Relaxed structures: SrHfO3

A uniaxial stress strained SrHfO3 along [100]. Positive strain is tensile. Indices refer to the conventional cell of the ordered crystal (Cmcm). The atoms and the rest of the lattice relaxed, so that the only stress is the imposed one.

SrHfO3 (Cmcm), -1% uniaxial strain along [100], relaxed in PBE (VASP):
{"group": "Cmcm", "cell": {"a": 8.097, "b": 8.283, "c": 8.238}, "sites": [["Hf", "8d", 0.25, 0.25, 0], ["O", "8e", 0.216, 0.5, 0], ["O", "8f", 0, 0.2179, 0.0443], ["O", "8g", 0.2054, 0.246, 0.75], ["Sr", "4c", 0, 0.009, 0.75], ["Sr", "4c", 0, 0.4934, 0.25]]}

SrHfO3 (Cmcm), -0.5% uniaxial strain along [100], relaxed in PBE (VASP):
{"group": "Cmcm", "cell": {"a": 8.138, "b": 8.275, "c": 8.231}, "sites": [["Hf", "8d", 0.25, 0.25, 0], ["O", "8e", 0.216, 0.5, 0], ["O", "8f", 0, 0.2181, 0.0434], ["O", "8g", 0.2059, 0.246, 0.75], ["Sr", "4c", 0, 0.0093, 0.75], ["Sr", "4c", 0, 0.4937, 0.25]]}

SrHfO3 (Cmcm), +0.5% uniaxial strain along [100], relaxed in PBE (VASP):
{"group": "Cmcm", "cell": {"a": 8.22, "b": 8.258, "c": 8.218}, "sites": [["Hf", "8d", 0.25, 0.25, 0], ["O", "8e", 0.2161, 0.5, 0], ["O", "8f", 0, 0.2186, 0.0417], ["O", "8g", 0.2067, 0.2458, 0.75], ["Sr", "4c", 0, 0.0098, 0.75], ["Sr", "4c", 0, 0.4941, 0.25]]}

SrHfO3 (Cmcm), +1% uniaxial strain along [100], relaxed in PBE (VASP):
{"group": "Cmcm", "cell": {"a": 8.26, "b": 8.249, "c": 8.212}, "sites": [["Hf", "8d", 0.25, 0.25, 0], ["O", "8e", 0.2162, 0.5, 0], ["O", "8f", 0, 0.2189, 0.0409], ["O", "8g", 0.2071, 0.2458, 0.75], ["Sr", "4c", 0, 0.01, 0.75], ["Sr", "4c", 0, 0.4944, 0.25]]}

SrHfO3 (Cmcm), +1% uniaxial strain along [100], other dimensions held, relaxed in PBE (VASP):
{"group": "Cmcm", "cell": {"a": 8.26, "b": 8.266, "c": 8.225}, "sites": [["Hf", "8d", 0.25, 0.25, 0], ["O", "8e", 0.2167, 0.5, 0], ["O", "8f", 0, 0.2192, 0.0409], ["O", "8g", 0.2073, 0.2458, 0.75], ["Sr", "4c", 0, 0.0098, 0.75], ["Sr", "4c", 0, 0.4944, 0.25]]}
